Crystal record: Sn5Si3Ge8 (Pm)

The starting structure is that of Ge (P6_3/mmc), with 3/16 of the Ge replaced by Si and 5/16 of the Ge replaced by Sn in one ordered arrangement.

How was it computed?
VASP relaxed the cell in r2SCAN, with PBE PAW potentials (Si, Ge_d, Sn_d), a 500 eV cutoff, Gaussian smearing of 0.02 eV. A copy was also relaxed with the machine-learned potential PET-OMat-S.

Computing times, on virtual CPUs of a shared Intel Xeon server
Method | k-points | One run
r2SCAN (VASP) | 4×6×2 | 3.6 min on 8 CPUs
PET-OMat-S | n/a | under 1 s on 1 CPU
One run is the wall time to compute the 16-atom cell from scratch, at fixed geometry with those k-points, plus any analysis of its bands, orbitals and charges, which differs between methods.

The hardness isn't simulated, but is estimated as 0.151 times the shear modulus, by Teter's empirical rule. In tests on known covalent crystals, that was typically within 20% of the measured hardness, and at times 50% off. It leaves out the hardening of real samples by alloying, dopants and other defects.

Where are the atoms?
The crystal is monoclinic (Pm). Its primitive cell in POSCAR format:
Sn5Si3Ge8
1.0
7.2155 0 -0.001
0 4.1488 0
-0.0019 0 13.7844
Si Ge Sn
3 8 5
Direct
0.1599 0 0.5254
0.6587 0.5 0.0359
0.8405 0 0.4694
0.3345 0.5 0.2871
0.1816 0 0.2293
0.3282 0.5 0.4695
0.1626 0 0.7038
0.3474 0.5 0.9699
0.6493 0.5 0.2139
0.6736 0.5 0.5155
0.8184 0 0.9843
0.1716 0 0.0394
0.3243 0.5 0.7785
0.8319 0 0.2811
0.8456 0 0.7928
0.6718 0.5 0.7041

What does the calculation predict?
Property | Method and value
Formation energy (eV/atom) | r2SCAN gives 0.122, PET-OMat-S gives 0.104
Bulk modulus (GPa) | PET-OMat-S gives 51
Vickers hardness estimate (GPa) | PET-OMat-S gives 4.8
Shear modulus (GPa) | PET-OMat-S gives 32

mBJ in the program VASP has no result, as it failed a test of convergence. The tight-binding model GFN1-xTB has no result, as it relaxes the crystal to another structure.

What is known of its stability?
At 0 K, local-orbital optB88-vdW in the program CP2K finds no imaginary vibration at the zone centre. In r2SCAN it is unstable against its elements.